Crystal record: ZnSiBiSb (I212121)

This crystal was derived from ZnSiAs2 (I-42d) by making a 1 + 1 superlattice of As and Sb (110) planes, then replacing As by Bi.

How was it computed?
PBEsol: plane-wave DFT (VASP), gave the structure
HSE06: hybrid DFT (VASP), relaxed for itself
MACE-MPA-0: machine-learned potential, relaxed for itself

Computing times, on virtual CPUs of a shared Intel Xeon server
Method | k-points | One run
PBEsol (VASP) | 5×5×5 | not given
r2SCAN (GPAW) | 5×5×5 | 21 min on 8 CPUs
r2SCAN0 (VASP) | 3×3×3 | not given
HSE06 (VASP) | 3×3×3 | not given
MACE-MPA-0 | n/a | under 1 s on 1 CPU
One run is the wall time to compute the 8-atom cell from scratch, at fixed geometry with those k-points, plus any analysis of its bands, orbitals and charges, which differs between methods. Semilocal runs correct the energies, forces and stresses of r2SCAN0 (VASP) and HSE06 (VASP) for a coarse k-mesh, and a single run's time leaves them out.

Spin-orbit coupling is left out of the properties listed below, though the crystal holds Bi and Sb. The HSE06 k-mesh is coarse, which can put its gap about 0.1 eV off.

Where are the atoms?
The crystal is orthorhombic (I212121). Its primitive cell in extended XYZ format, in Å:
8
Lattice="2.5246 3.4891 4.3067 2.5626 3.5417 -4.3716 -2.3803 7.0782 -0.0324" pbc="T T T"
Si 1.348 7.038 2.121
Si 2.54 3.518 -0.032
Zn 1.464 6.995 -2.218
Zn 4.986 7.104 -0.065
Sb 1.329 4.429 2.093
Sb 1.296 4.384 -2.158
Bi 2.686 11.488 -0.047
Bi 0.102 7.917 -0.083

What does the calculation predict?
Property | PBEsol | HSE06 | MACE-MPA-0
Band gap (eV) | 0.00 | 0.41 | n/a
Formation energy (eV/atom) | 0.155 | 0.075 | 0.132
Volume per atom (Å³) | 28.61 | 28.88 | 29.72
Bulk modulus (GPa) | 51 | n/a | 47
Harmonic-mean electron mass (m_e) | n/a | 0.022 | n/a
Harmonic-mean hole mass (m_e) | n/a | 0.06 | n/a

It has no band gap in PBEsol.

What is known of its stability?
At 0 K, PBEsol finds no imaginary vibration at the zone centre. In PBEsol it is unstable against its elements.